Relaxed structures: Y3Sb2Te

Films of Y3Sb2Te were cut with (10-10) or (11-20) faces. Each has the bulk's composition, and bare surfaces. Indices refer to the conventional cell of the ordered crystal (P-3m1). On the cubic axes of the simpler crystal in which Sb and Te aren't told apart, (10-10) is of the type {211} and (11-20) is of the type {110}. The in-plane lattice was held at the bulk's, and all atoms relaxed.

Y3Sb2Te (P-3m1), relaxed in r2SCAN+D3(BJ)-ATM:
{"group": "P-3m1", "cell": {"a": 4.365, "c": 10.688}, "sites": [["Sb", "2d", "1/3", "2/3", 0.8339], ["Te", "1b", 0, 0, 0.5], ["Y", "1a", 0, 0, 0], ["Y", "2d", "1/3", "2/3", 0.3231]]}

The (10-10) surface of Y3Sb2Te (P-3m1), 11.2 Å film, relaxed in r2SCAN:
18
Lattice="4.3844 0 0 0 10.7381 0 0 0 22.9853" pbc="T T F"
Sb 0 9.111 6.347
Y 0 3.395 6.671
Te 2.192 5.314 7.61
Y 2.192 10.654 7.651
Y 0 7.361 8.709
Sb 0 1.76 9.027
Sb 2.192 8.941 10.22
Y 2.192 3.498 10.261
Y 0 0 11.493
Te 0 5.369 11.493
Y 2.192 7.24 12.725
Sb 2.192 1.797 12.766
Sb 0 8.978 13.958
Y 0 3.377 14.276
Y 2.192 0.084 15.335
Te 2.192 5.424 15.376
Y 0 7.343 16.314
Sb 0 1.627 16.638

The (10-10) surface of Y3Sb2Te (P-3m1), 11.2 Å film, relaxed in PBEsol:
18
Lattice="4.3236 0 0 0 10.5715 0 0 0 22.9853" pbc="T T F"
Sb 0 8.862 6.425
Y 0 3.424 6.769
Te 2.162 5.286 7.652
Y 2.162 10.444 7.747
Y 0 7.182 8.87
Sb 0 1.703 9.03
Y 2.162 3.468 10.245
Sb 2.162 8.802 10.274
Y 0 0 11.493
Te 0 5.286 11.493
Sb 2.162 1.769 12.712
Y 2.162 7.104 12.74
Sb 0 8.869 13.955
Y 0 3.39 14.116
Y 2.162 0.128 15.239
Te 2.162 5.285 15.334
Y 0 7.148 16.216
Sb 0 1.709 16.56

The (10-10) surface of Y3Sb2Te (P-3m1), 11.2 Å film, relaxed in r2SCAN+D3(BJ)-ATM:
18
Lattice="4.365 0 0 0 10.6883 0 0 0 22.9853" pbc="T T F"
Sb 0 9.05 6.358
Y 0 3.372 6.673
Te 2.183 5.289 7.621
Y 2.183 10.605 7.664
Y 0 7.313 8.731
Sb 0 1.749 9.034
Sb 2.183 8.899 10.227
Y 2.183 3.483 10.261
Y 0 0 11.493
Te 0 5.344 11.493
Y 2.183 7.205 12.724
Sb 2.183 1.789 12.759
Sb 0 8.94 13.952
Y 0 3.375 14.254
Y 2.183 0.083 15.321
Te 2.183 5.4 15.365
Y 0 7.317 16.313
Sb 0 1.638 16.627

The (11-20) surface of Y3Sb2Te (P-3m1), 8.6 Å film, relaxed in r2SCAN:
24
Lattice="10.7381 0 0 0 7.594 0 0 0 19.4856" pbc="T T F"
Sb 1.812 1.263 6.245
Sb 8.926 6.331 6.245
Te 5.369 3.797 6.337
Y 0 3.797 6.746
Y 7.233 1.206 6.786
Y 3.505 6.388 6.786
Y 0 0 8.471
Y 3.49 2.518 8.468
Y 7.248 5.076 8.468
Sb 8.96 2.536 8.75
Sb 1.778 5.058 8.75
Te 5.369 0 8.789
Sb 1.778 1.261 10.736
Te 5.369 3.797 10.696
Sb 8.96 6.333 10.736
Y 7.248 1.279 11.018
Y 0 3.797 11.015
Y 3.49 6.315 11.018
Y 0 0 12.74
Y 3.505 2.591 12.699
Y 7.233 5.003 12.699
Te 5.369 0 13.149
Sb 8.926 2.534 13.241
Sb 1.812 5.06 13.241

The (11-20) surface of Y3Sb2Te (P-3m1), 8.6 Å film, relaxed in PBEsol:
24
Lattice="10.5715 0 0 0 7.4887 0 0 0 19.4856" pbc="T T F"
Sb 1.786 1.24 6.272
Sb 8.786 6.249 6.272
Te 5.286 3.744 6.36
Y 7.103 1.205 6.83
Y 0 3.744 6.771
Y 3.469 6.283 6.83
Y 0 0 8.483
Y 3.448 2.477 8.488
Y 7.123 5.011 8.488
Te 5.286 0 8.826
Sb 8.828 2.507 8.779
Sb 1.744 4.982 8.779
Sb 1.744 1.237 10.707
Te 5.286 3.744 10.659
Sb 8.828 6.251 10.707
Y 7.123 1.267 10.998
Y 0 3.744 11.003
Y 3.448 6.222 10.998
Y 0 0 12.715
Y 3.469 2.539 12.656
Y 7.103 4.95 12.656
Te 5.286 0 13.125
Sb 8.786 2.505 13.214
Sb 1.786 4.984 13.214

The (11-20) surface of Y3Sb2Te (P-3m1), 8.6 Å film, relaxed in r2SCAN+D3(BJ)-ATM:
24
Lattice="10.6883 0 0 0 7.5604 0 0 0 19.4856" pbc="T T F"
Sb 1.804 1.256 6.246
Sb 8.884 6.304 6.246
Te 5.344 3.78 6.337
Y 0 3.78 6.745
Y 7.194 1.205 6.789
Y 3.494 6.356 6.789
Y 0 0 8.474
Y 3.476 2.505 8.473
Y 7.213 5.055 8.473
Te 5.344 0 8.798
Sb 8.919 2.526 8.754
Sb 1.769 5.034 8.754
Sb 1.769 1.254 10.731
Te 5.344 3.78 10.688
Sb 8.919 6.306 10.731
Y 7.213 1.275 11.012
Y 0 3.78 11.011
Y 3.476 6.285 11.012
Y 0 0 12.74
Y 3.494 2.575 12.697
Y 7.194 4.985 12.697
Te 5.344 0 13.148
Sb 8.884 2.524 13.239
Sb 1.804 5.037 13.239
